Relaxed structures: AlB4N4P

Biaxial strain was applied to AlB4N4P in the (0001) plane. Positive strain is tensile. Indices refer to the conventional cell of the ordered crystal (R3m). The atoms and the rest of the lattice relaxed, so that the only stress is the imposed one.

AlB4N4P (R3m), relaxed in PBE (VASP):
{"group": "R3m", "cell": {"a": 2.821, "c": 34.911}, "sites": [["Al", "3a", 0, 0, 0.005], ["B", "3a", 0, 0, 0.1893], ["B", "3a", 0, 0, 0.4037], ["B", "3a", 0, 0, 0.6027], ["B", "3a", 0, 0, 0.7964], ["N", "3a", 0, 0, 0.1444], ["N", "3a", 0, 0, 0.3597], ["N", "3a", 0, 0, 0.7522], ["N", "3a", 0, 0, 0.9503], ["P", "3a", 0, 0, 0.5463]]}

AlB4N4P (R3m), -0.75% biaxial strain in the (0001) plane, relaxed in PBE (VASP):
{"group": "R3m", "cell": {"a": 2.8, "c": 35.007}, "sites": [["Al", "3a", 0, 0, 0.0049], ["B", "3a", 0, 0, 0.189], ["B", "3a", 0, 0, 0.4038], ["B", "3a", 0, 0, 0.6028], ["B", "3a", 0, 0, 0.7964], ["N", "3a", 0, 0, 0.1444], ["N", "3a", 0, 0, 0.3599], ["N", "3a", 0, 0, 0.7522], ["N", "3a", 0, 0, 0.9503], ["P", "3a", 0, 0, 0.5464]]}

AlB4N4P (R3m), +0.75% biaxial strain in the (0001) plane, relaxed in PBE (VASP):
{"group": "R3m", "cell": {"a": 2.842, "c": 34.834}, "sites": [["Al", "3a", 0, 0, 0.9949], ["B", "3a", 0, 0, 0.2036], ["B", "3a", 0, 0, 0.3973], ["B", "3a", 0, 0, 0.5964], ["B", "3a", 0, 0, 0.8105], ["N", "3a", 0, 0, 0.0497], ["N", "3a", 0, 0, 0.2479], ["N", "3a", 0, 0, 0.6404], ["N", "3a", 0, 0, 0.8555], ["P", "3a", 0, 0, 0.4538]]}

AlB4N4P (R3m), +1.5% biaxial strain in the (0001) plane, relaxed in PBE (VASP):
{"group": "R3m", "cell": {"a": 2.863, "c": 34.758}, "sites": [["Al", "3a", 0, 0, 0.0051], ["B", "3a", 0, 0, 0.1897], ["B", "3a", 0, 0, 0.4036], ["B", "3a", 0, 0, 0.6026], ["B", "3a", 0, 0, 0.7965], ["N", "3a", 0, 0, 0.1445], ["N", "3a", 0, 0, 0.3595], ["N", "3a", 0, 0, 0.7521], ["N", "3a", 0, 0, 0.9503], ["P", "3a", 0, 0, 0.5461]]}

AlB4N4P (R3m), +1.5% biaxial strain in the (0001) plane, other dimensions held, relaxed in PBE (VASP):
{"group": "R3m", "cell": {"a": 2.863, "c": 34.914}, "sites": [["Al", "3a", 0, 0, 0.0052], ["B", "3a", 0, 0, 0.1896], ["B", "3a", 0, 0, 0.4036], ["B", "3a", 0, 0, 0.6026], ["B", "3a", 0, 0, 0.7964], ["N", "3a", 0, 0, 0.1445], ["N", "3a", 0, 0, 0.3595], ["N", "3a", 0, 0, 0.7521], ["N", "3a", 0, 0, 0.9503], ["P", "3a", 0, 0, 0.5461]]}
